Magnetic moments of Pd3Ni2Sb2 (Ibam)

The starting structure is that of Pd5Bi2 (C2/m), with the Pd on one of its sites replaced by Ni, and Bi replaced by Sb.

Method
VASP relaxed the atoms and the lattice in PBE, with PBE PAW potentials (Ni_pv, Pd, Sb), a 520 eV cutoff, Gaussian smearing of 0.1 eV and 5×5×5 k-points along the computed cell's own vectors. The spins are collinear and spin–orbit coupling is left out, so no moment has an orbital part. An atom's moment is the part within a sphere round it, so the atoms' moments needn't add up to the cell's.

Computing times, on virtual CPUs of a shared Intel Xeon server
Method | k-points | Work | Runs | Total CPU time
PBE (VASP) | 5×5×5 | 1 cell of 14 atoms, relaxed | 7 | 6.7 h
A total includes any relaxation, mostly from another method's geometry, and further runs for band edges, spin states, other properties or references, whose cells and meshes can differ.

The PBE formation energy is against the pure elements, each relaxed by the same method, and has no fitted corrections. In a test on known compounds, such values lay typically 0.05 eV per atom from measured enthalpies, and over 0.18 in one case of ten. It doesn't show whether the crystal is stable against other compounds.

Structure
The crystal is orthorhombic, Ibam (No. 72), with a = 6.699 Å, b = 11.961 Å, c = 5.564 Å. These and the sites are of the conventional cell, and the computed one has 14 atoms.

Element | Site | Position | Spin moment in PBE (μB)
Ni | 8g | 0, 0.2713, 1/4 | 0.00
Pd | 4b | 0, 1/2, 1/4 | 0.00
Pd | 8j | 0.3284, 0.3981, 0 | 0.00
Sb | 8j | 0.2295, 0.1322, 0 | 0.00

Results
Property | Method and value
Net spin moment of the 14-atom cell | PBE gives 0.00 μB
Formation energy | PBE gives −0.301 eV/atom
Volume | PBE gives 15.92 Å³ per atom

In PBE the state given has no atom with a moment of 0.1 μB or more, and no gap or one of under 0.1 eV. Its spins started with sizes of 1.5 μB on Ni. The crystal was first relaxed from a start with parallel spins, and two other patterns of signs were then tried at that geometry. Both ended with much the same moments as the first. An order that wasn't tried may lie lower. The relaxation kept the symmetry of the atoms and their starting spins. Any distortions of under 0.02 Å were then averaged out. The crystal started in the space group C2/m and ended in Ibam.